Relaxed structures: Ba3SrNb2O9

Biaxial strain was applied to Ba3SrNb2O9 in the (10-10) plane. Positive strain is tensile. The atoms and the rest of the lattice relaxed, so that the only stress is the imposed one.

Ba3SrNb2O9 (P-3m1), relaxed in r2SCAN+D3(BJ)+SOC:
{"group": "P-3m1", "cell": {"a": 5.944, "c": 7.583}, "sites": [["Ba", "1a", 0, 0, 0], ["Ba", "2d", "1/3", "2/3", 0.3028], ["Nb", "2d", "1/3", "2/3", 0.8329], ["O", "3e", 0, 0.5, 0], ["O", "6i", 0.1773, 0.3545, 0.7008], ["Sr", "1b", 0, 0, 0.5]]}

Ba3SrNb2O9 (P-3m1), -1.5% biaxial strain in the (10-10) plane, relaxed in HSE06:
{"group": "C2/m", "cell": {"a": 10.385, "b": 5.844, "c": 7.576, "beta": 90.19}, "sites": [["Ba", "2a", 0, 0, 0], ["Ba", "4i", 0.1676, 0.5, 0.7023], ["Nb", "4i", 0.167, 0.5, 0.1679], ["O", "2b", 0, 0.5, 0], ["O", "4e", 0.25, 0.25, 0], ["O", "4i", 0.1785, 0, 0.7004], ["O", "8j", 0.0903, 0.2631, 0.2972], ["Sr", "2c", 0, 0, 0.5]]}

Ba3SrNb2O9 (P-3m1), -1.5% biaxial strain in the (10-10) plane, relaxed in PBEsol:
{"group": "C2/m", "cell": {"a": 10.334, "b": 5.811, "c": 7.58, "beta": 90.28}, "sites": [["Ba", "2a", 0, 0, 0], ["Ba", "4i", 0.1678, 0.5, 0.7042], ["Nb", "4i", 0.1669, 0.5, 0.1675], ["O", "2b", 0, 0.5, 0], ["O", "4e", 0.25, 0.25, 0], ["O", "4i", 0.1765, 0, 0.701], ["O", "8j", 0.0897, 0.2598, 0.2966], ["Sr", "2c", 0, 0, 0.5]]}

Ba3SrNb2O9 (P-3m1), -1.5% biaxial strain in the (10-10) plane, relaxed in r2SCAN:
{"group": "C2/m", "cell": {"a": 10.436, "b": 5.869, "c": 7.529, "beta": 90.29}, "sites": [["Ba", "2a", 0, 0, 0], ["Ba", "4i", 0.1679, 0.5, 0.6927], ["Nb", "4i", 0.1671, 0.5, 0.1667], ["O", "2b", 0, 0.5, 0], ["O", "4e", 0.25, 0.25, 0], ["O", "4i", 0.1785, 0, 0.6982], ["O", "8j", 0.0911, 0.2634, 0.3001], ["Sr", "2c", 0, 0, 0.5]]}

Ba3SrNb2O9 (P-3m1), -1.5% biaxial strain in the (10-10) plane, relaxed in r2SCAN+D3(BJ)+SOC:
{"group": "C2/m", "cell": {"a": 10.417, "b": 5.855, "c": 7.47, "beta": 90.35}, "sites": [["Ba", "2a", 0, 0, 0], ["Ba", "4i", 0.1681, 0.5, 0.6872], ["Nb", "4i", 0.1672, 0.5, 0.166], ["O", "2b", 0, 0.5, 0], ["O", "4e", 0.25, 0.25, 0], ["O", "4i", 0.1784, 0, 0.697], ["O", "8j", 0.0917, 0.2637, 0.3018], ["Sr", "2c", 0, 0, 0.5]]}

Ba3SrNb2O9 (P-3m1), -3% biaxial strain in the (10-10) plane, relaxed in HSE06:
{"group": "C2/m", "cell": {"a": 10.519, "b": 5.755, "c": 7.461, "beta": 90.66}, "sites": [["Ba", "2a", 0, 0, 0], ["Ba", "4i", 0.1706, 0.5, 0.6913], ["Nb", "4i", 0.1676, 0.5, 0.1667], ["O", "2b", 0, 0.5, 0], ["O", "4e", 0.25, 0.25, 0], ["O", "4i", 0.1789, 0, 0.6975], ["O", "8j", 0.0947, 0.2604, 0.3005], ["Sr", "2c", 0, 0, 0.5]]}

Ba3SrNb2O9 (P-3m1), -3% biaxial strain in the (10-10) plane, relaxed in PBEsol:
{"group": "C2/m", "cell": {"a": 10.478, "b": 5.722, "c": 7.465, "beta": 90.96}, "sites": [["Ba", "2a", 0, 0, 0], ["Ba", "4i", 0.1717, 0.5, 0.6918], ["Nb", "4i", 0.1681, 0.5, 0.166], ["O", "2b", 0, 0.5, 0], ["O", "4e", 0.25, 0.25, 0], ["O", "4i", 0.1751, 0, 0.701], ["O", "8j", 0.0969, 0.257, 0.302], ["Sr", "2c", 0, 0, 0.5]]}

Ba3SrNb2O9 (P-3m1), -3% biaxial strain in the (10-10) plane, relaxed in r2SCAN:
{"group": "C2/m", "cell": {"a": 10.582, "b": 5.78, "c": 7.414, "beta": 90.84}, "sites": [["Ba", "2a", 0, 0, 0], ["Ba", "4i", 0.171, 0.5, 0.6816], ["Nb", "4i", 0.1679, 0.5, 0.1653], ["O", "2b", 0, 0.5, 0], ["O", "4e", 0.25, 0.25, 0], ["O", "4i", 0.1785, 0, 0.6959], ["O", "8j", 0.0962, 0.2609, 0.3039], ["Sr", "2c", 0, 0, 0.5]]}

Ba3SrNb2O9 (P-3m1), -3% biaxial strain in the (10-10) plane, relaxed in r2SCAN+D3(BJ)+SOC:
{"group": "C2/m", "cell": {"a": 10.568, "b": 5.766, "c": 7.356, "beta": 90.94}, "sites": [["Ba", "2a", 0, 0, 0], ["Ba", "4i", 0.1712, 0.5, 0.6771], ["Nb", "4i", 0.168, 0.5, 0.1647], ["O", "2b", 0, 0.5, 0], ["O", "4e", 0.25, 0.25, 0], ["O", "4i", 0.1783, 0, 0.6953], ["O", "8j", 0.097, 0.2611, 0.3056], ["Sr", "2c", 0, 0, 0.5]]}

Ba3SrNb2O9 (P-3m1), -4.5% biaxial strain in the (10-10) plane, relaxed in HSE06:
{"group": "C2/m", "cell": {"a": 10.69, "b": 5.666, "c": 7.345, "beta": 91.32}, "sites": [["Ba", "2a", 0, 0, 0], ["Ba", "4i", 0.1753, 0.5, 0.6786], ["Nb", "4i", 0.1683, 0.5, 0.165], ["O", "2b", 0, 0.5, 0], ["O", "4e", 0.25, 0.25, 0], ["O", "4i", 0.1794, 0, 0.6946], ["O", "8j", 0.1001, 0.2577, 0.3043], ["Sr", "2c", 0, 0, 0.5]]}

Ba3SrNb2O9 (P-3m1), -4.5% biaxial strain in the (10-10) plane, relaxed in PBEsol:
{"group": "C2/m", "cell": {"a": 10.662, "b": 5.634, "c": 7.35, "beta": 91.64}, "sites": [["Ba", "2a", 0, 0, 0], ["Ba", "4i", 0.1764, 0.5, 0.6773], ["Nb", "4i", 0.1688, 0.5, 0.164], ["O", "2b", 0, 0.5, 0], ["O", "4e", 0.25, 0.25, 0], ["O", "4i", 0.1755, 0, 0.6986], ["O", "8j", 0.103, 0.2547, 0.3068], ["Sr", "2c", 0, 0, 0.5]]}

Ba3SrNb2O9 (P-3m1), -4.5% biaxial strain in the (10-10) plane, relaxed in r2SCAN:
{"group": "C2/m", "cell": {"a": 10.758, "b": 5.69, "c": 7.3, "beta": 91.47}, "sites": [["Ba", "2a", 0, 0, 0], ["Ba", "4i", 0.1749, 0.5, 0.6716], ["Nb", "4i", 0.1685, 0.5, 0.1639], ["O", "2b", 0, 0.5, 0], ["O", "4e", 0.25, 0.25, 0], ["O", "4i", 0.1792, 0, 0.693], ["O", "8j", 0.101, 0.2581, 0.3071], ["Sr", "2c", 0, 0, 0.5]]}

Ba3SrNb2O9 (P-3m1), -4.5% biaxial strain in the (10-10) plane, relaxed in r2SCAN+D3(BJ)+SOC:
{"group": "C2/m", "cell": {"a": 10.746, "b": 5.677, "c": 7.242, "beta": 91.56}, "sites": [["Ba", "2a", 0, 0, 0], ["Ba", "4i", 0.1748, 0.5, 0.6686], ["Nb", "4i", 0.1685, 0.5, 0.1635], ["O", "2b", 0, 0.5, 0], ["O", "4e", 0.25, 0.25, 0], ["O", "4i", 0.1791, 0, 0.6923], ["O", "8j", 0.1015, 0.2581, 0.3084], ["Sr", "2c", 0, 0, 0.5]]}

Ba3SrNb2O9 (P-3m1), -4.5% biaxial strain in the (10-10) plane, other dimensions held, relaxed in HSE06:
{"group": "C2/m", "cell": {"a": 10.277, "b": 5.666, "c": 7.346, "beta": 90.0}, "sites": [["Ba", "2a", 0, 0, 0], ["Ba", "4i", 0.1684, 0.5, 0.3203], ["Nb", "4i", 0.1666, 0.5, 0.8355], ["O", "2b", 0, 0.5, 0], ["O", "4e", 0.25, 0.25, 0], ["O", "4i", 0.1812, 0, 0.3092], ["O", "8j", 0.0897, 0.2603, 0.6996], ["Sr", "2c", 0, 0, 0.5]]}

Ba3SrNb2O9 (P-3m1), -4.5% biaxial strain in the (10-10) plane, other dimensions held, relaxed in PBEsol:
{"group": "C2/m", "cell": {"a": 10.218, "b": 5.634, "c": 7.349, "beta": 90.0}, "sites": [["Ba", "2a", 0, 0, 0], ["Ba", "4i", 0.1683, 0.5, 0.3187], ["Nb", "4i", 0.1646, 0.5, 0.8353], ["O", "2b", 0, 0.5, 0], ["O", "4e", 0.25, 0.25, 0], ["O", "4i", 0.1878, 0, 0.3221], ["O", "8j", 0.0817, 0.2573, 0.7057], ["Sr", "2c", 0, 0, 0.5]]}

Ba3SrNb2O9 (P-3m1), -4.5% biaxial strain in the (10-10) plane, other dimensions held, relaxed in r2SCAN:
{"group": "C2/m", "cell": {"a": 10.32, "b": 5.69, "c": 7.3, "beta": 90.0}, "sites": [["Ba", "2a", 0, 0, 0], ["Ba", "4i", 0.1681, 0.5, 0.3271], ["Nb", "4i", 0.1668, 0.5, 0.8365], ["O", "2b", 0, 0.5, 0], ["O", "4e", 0.25, 0.25, 0], ["O", "4i", 0.1808, 0, 0.3104], ["O", "8j", 0.0906, 0.261, 0.6968], ["Sr", "2c", 0, 0, 0.5]]}

Ba3SrNb2O9 (P-3m1), -4.5% biaxial strain in the (10-10) plane, other dimensions held, relaxed in r2SCAN+D3(BJ)+SOC:
{"group": "C2/m", "cell": {"a": 10.296, "b": 5.677, "c": 7.242, "beta": 90.0}, "sites": [["Ba", "2a", 0, 0, 0], ["Ba", "4i", 0.168, 0.5, 0.3301], ["Nb", "4i", 0.1669, 0.5, 0.8369], ["O", "2b", 0, 0.5, 0], ["O", "4e", 0.25, 0.25, 0], ["O", "4i", 0.1807, 0, 0.3111], ["O", "8j", 0.0909, 0.2611, 0.6956], ["Sr", "2c", 0, 0, 0.5]]}
